Crystal record: Pr2Fe7Hg4In12 (Cmmm)

The starting structure is that of Dy2Pt7In16 (Cmmm), with Dy replaced by Pr, Pt replaced by Fe, and the In on one of its sites replaced by Hg.

Method
VASP relaxed the atoms and the lattice in PBE, with PBE PAW potentials (Fe_pv, In_d, Pr_3, Hg), a 520 eV cutoff, Gaussian smearing of 0.1 eV and 3×3×6 k-points along the computed cell's own vectors. The spins are collinear and spin–orbit coupling is left out, so no moment has an orbital part. An atom's moment is the part within a sphere round it, so the atoms' moments needn't add up to the cell's. In a test, such moments on V to Ni lay typically 0.2 to 0.4 μB from measured ordered moments. In a test, a search of spin orders like the one below ended with antiparallel spins for three in four known antiferromagnets, and with parallel ones for seven in eight ferromagnets.

Computing times, on virtual CPUs of a shared Intel Xeon server
Method | k-points | Work | Runs | Total CPU time
PBE (VASP) | 3×3×6 | 1 cell of 25 atoms, relaxed | 8 | 17 h
A total includes any relaxation, mostly from another method's geometry, and further runs for band edges, spin states, other properties or references, whose cells and meshes can differ.

The 4f electrons of Pr are frozen in the core, as in Pr³⁺, so no computed moment includes theirs. By Hund's rules the free ion has 3.2 μB, from spin and orbit together, and a crystal's field can lower that. The PBE formation energy is against the pure elements, each relaxed by the same method, and has no fitted corrections. In a test on known compounds, such values lay typically 0.05 eV per atom from measured enthalpies, and over 0.18 in one case of ten.

Structure
The crystal is orthorhombic, Cmmm (No. 65), with a = 12.381 Å, b = 20.097 Å, c = 4.409 Å. These and the sites are of the conventional cell, and the computed one has 25 atoms.

Element | Site | Position | Spin moment in PBE, without the 4f electrons of Pr (μB)
Fe | 2c | 0, 1/2, 1/2 | −2.28
Fe | 4j | 0, 0.2768, 1/2 | −2.51
Fe | 8p | 0.2202, 0.1081, 0 | 2.43
In | 4g | 0.3708, 0, 0 | 0.01
In | 8q | 0.3712, 0.1133, 1/2 | 0.01
In | 8q | 0.1319, 0.1695, 1/2 | −0.01
In | 4i | 0, 0.0809, 0 | −0.05
Pr | 4h | 0.1724, 0, 1/2 | −0.07
Hg | 8p | 0.1340, 0.2790, 0 | 0.01

Results
Property | Method and value
Net spin moment of the 25-atom cell, without the 4f electrons of Pr | PBE gives 2.08 μB
Formation energy | PBE gives 0.130 eV/atom
Volume | PBE gives 21.94 Å³ per atom

In PBE the state given has antiparallel spins that don't cancel, and no gap or one of under 0.1 eV. Its spins started with sizes of 3 μB on Fe. The crystal was first relaxed from a start with parallel spins, and two other patterns of signs were then tried at that geometry. The lower lay 15 meV per atom of Fe below the first state, so it was relaxed in its turn and is the one given. The first had parallel spins, with a net moment of 15.61 μB for this cell. An order that wasn't tried may lie lower. The relaxation kept the symmetry of the atoms and their starting spins. Any distortions of under 0.02 Å were then averaged out.

As the formation energy is positive, the crystal is unstable against its elements in this method.